SnBi2S2Te2 (R3m)

SnBi2S2Te2 was built from SnSb2S2Te2 (R3m; itself made from GeSb2Te4 by substitution) by replacing Sb by Bi.

Structure relaxed by r2SCAN+rVV10 in our DFT code. Relaxed separately: rVV10 (our DFT code).

Computing times, on virtual CPUs of a shared AMD EPYC server
Method | k-points | One run
r2SCAN+rVV10 (our DFT code) | 10×10×10 | 2.3 min on 2 CPUs
r2SCAN+rVV10 (VASP) | 10×10×10 | not given
rVV10 (our DFT code) | 10×10×10 | 3.1 min on 1 CPU
r2SCAN-L (VASP) | 10×10×10 | not given
r2SCAN (our DFT code) | 10×10×10 | 2.4 min on 1 CPU
HSE06 (our DFT code) | 10×10×10 | 2 min on 16 CPUs
sX-LDA (VASP) | 5×5×5 | not given
One run is the wall time to compute the 7-atom cell from scratch, at fixed geometry with those k-points, plus any analysis of its bands, orbitals and charges, which differs between methods.

Spin-orbit coupling is left out of the properties listed below, though the crystal holds Bi and Te. The formation energy's elemental references include the S8 molecule.

data_SnBi2S2Te2
_symmetry_space_group_name_H-M 'R3m'
_symmetry_Int_Tables_number 160
_cell_length_a 4.216
_cell_length_b 4.216
_cell_length_c 40.567
_cell_angle_alpha 90
_cell_angle_beta 90
_cell_angle_gamma 120
loop_
_atom_site_label
_atom_site_fract_x
_atom_site_fract_y
_atom_site_fract_z
S1 0 0 0.707
S2 0 0 0.2982
Sn1 0 0 0.5779
Bi1 0 0 0.4183
Bi2 0 0 0.9989
Te1 0 0 0.8708
Te2 0 0 0.1289

Sn has 3 Te at 2.94 Å.

Band gap (eV): r2SCAN+rVV10 gives 0.11, rVV10 gives 0.00
Formation energy (eV/atom): r2SCAN+rVV10 gives −0.370, rVV10 gives −0.376
Volume per atom (Å³): r2SCAN+rVV10 gives 29.74, rVV10 gives 30.85